Orthorhombic Nb5P from first principles

Nb5P was modelled from Nb5Bi (Cmmm) by replacing Bi by P.

We optimised the atoms and lattice with plane-wave r2SCAN in VASP, keeping the symmetry. We then ran BEEF-vdW (VASP) on the result. For comparison we relaxed it with PBEsol (GPAW) and the machine-learned potential PET-OMat-S.

Computing times, on virtual CPUs of a shared AMD EPYC server
Method | k-points | One run
r2SCAN (VASP) | 9×9×12 | not given
r2SCAN (GPAW) | 9×9×12 | 6.8 min on 8 CPUs
PBEsol (GPAW) | 9×9×12 | 2.2 min on 8 CPUs
BEEF-vdW (VASP) | 9×9×12 | not given
PET-OMat-S | n/a | under 1 s on 1 CPU
One run is the wall time to compute the 6-atom cell from scratch, at fixed geometry with those k-points, plus any analysis of its bands, orbitals and charges, which differs between methods.

The formation energy's elemental references include orthorhombic P. BEEF-vdW is a GGA with nonlocal correlation for dispersion forces, fitted with surface chemistry in mind. The density of states is a broadened average over interpolated bands, and can be 20% or more from the value at the Fermi level itself.

data_Nb5P
_symmetry_space_group_name_H-M 'Cmmm'
_symmetry_Int_Tables_number 65
_cell_length_a 4.438
_cell_length_b 13.408
_cell_length_c 3.407
_cell_angle_alpha 90
_cell_angle_beta 90
_cell_angle_gamma 90
loop_
_atom_site_label
_atom_site_fract_x
_atom_site_fract_y
_atom_site_fract_z
Nb1 0 0 0
Nb2 0 0.3393 0
Nb3 0 0.1606 0.5
P1 0 0.5 0.5

At 0 K, PET-OMat-S finds almost no stiffness against one strain.

Property | r2SCAN | PBEsol | PET-OMat-S | BEEF-vdW
Formation energy (eV/atom) | −0.276 | −0.275 | −0.219 | n/a
Volume per atom (Å³) | 16.90 | 16.41 | 17.24 | n/a
Density of states at E_F (states/eV per atom) | 0.65 | 0.72 | n/a | 0.73

It has no band gap in r2SCAN, and the states at the Fermi level are mainly Nb d.